Crystal record: Ti2WMoSi4 (Pmm2)

The starting structure is that of TiSi (Pmm2), with 1/4 of the Ti replaced by W and 1/4 of the Ti replaced by Mo in one ordered arrangement.

Method
The DFT code relaxed the cell in PBEsol, with the DFT code's soft PAW datasets, plane waves to 420 eV, Gaussian smearing of 0.1 eV. A copy was also relaxed with the machine-learned potential MACE-MPA-0.

Computing times, on virtual CPUs of a shared Intel Xeon (Granite Rapids) server
Method | k-points | One run
PBEsol | 13×5×9 | 1.7 min on 1 CPU
r2SCAN | 13×5×9 | 4.4 min on 1 CPU
MACE-MPA-0 | n/a | under 1 s on 1 CPU
One run is the wall time to compute the 8-atom cell from scratch, at fixed geometry with those k-points, plus any analysis of its bands, orbitals and charges, which differs between methods.

The density of states is a broadened average over interpolated bands, and can be 20% or more from the value at the Fermi level itself.

Structure
data_Ti2WMoSi4
_symmetry_space_group_name_H-M 'Pmm2'
_symmetry_Int_Tables_number 25
_cell_length_a 3.05
_cell_length_b 8.006
_cell_length_c 4.691
_cell_angle_alpha 90
_cell_angle_beta 90
_cell_angle_gamma 90
loop_
_atom_site_label
_atom_site_fract_x
_atom_site_fract_y
_atom_site_fract_z
Si1 0 0.2497 0.6266
Si2 0.5 0.2493 0.1195
Ti1 0.5 0.5 0.4781
Ti2 0.5 0 0.4793
Mo1 0 0 0.9784
W1 0 0.5 0.978

Properties
Formation energy (eV/atom): PBEsol gives −0.422, MACE-MPA-0 gives −0.288
Volume per atom (Å³): PBEsol gives 14.32, MACE-MPA-0 gives 14.41
Density of states at E_F (states/eV per atom): PBEsol gives 0.42
Highest phonon at Γ (cm⁻¹): PBEsol gives 437, MACE-MPA-0 gives 340

It has no band gap in PBEsol, and the states at the Fermi level are mainly Ti d, Mo d and W d.

Stability
At 0 K, PBEsol finds no imaginary vibration at the zone centre, though MACE-MPA-0 finds it unstable, with imaginary vibration at the zone centre (down to 120i cm⁻¹).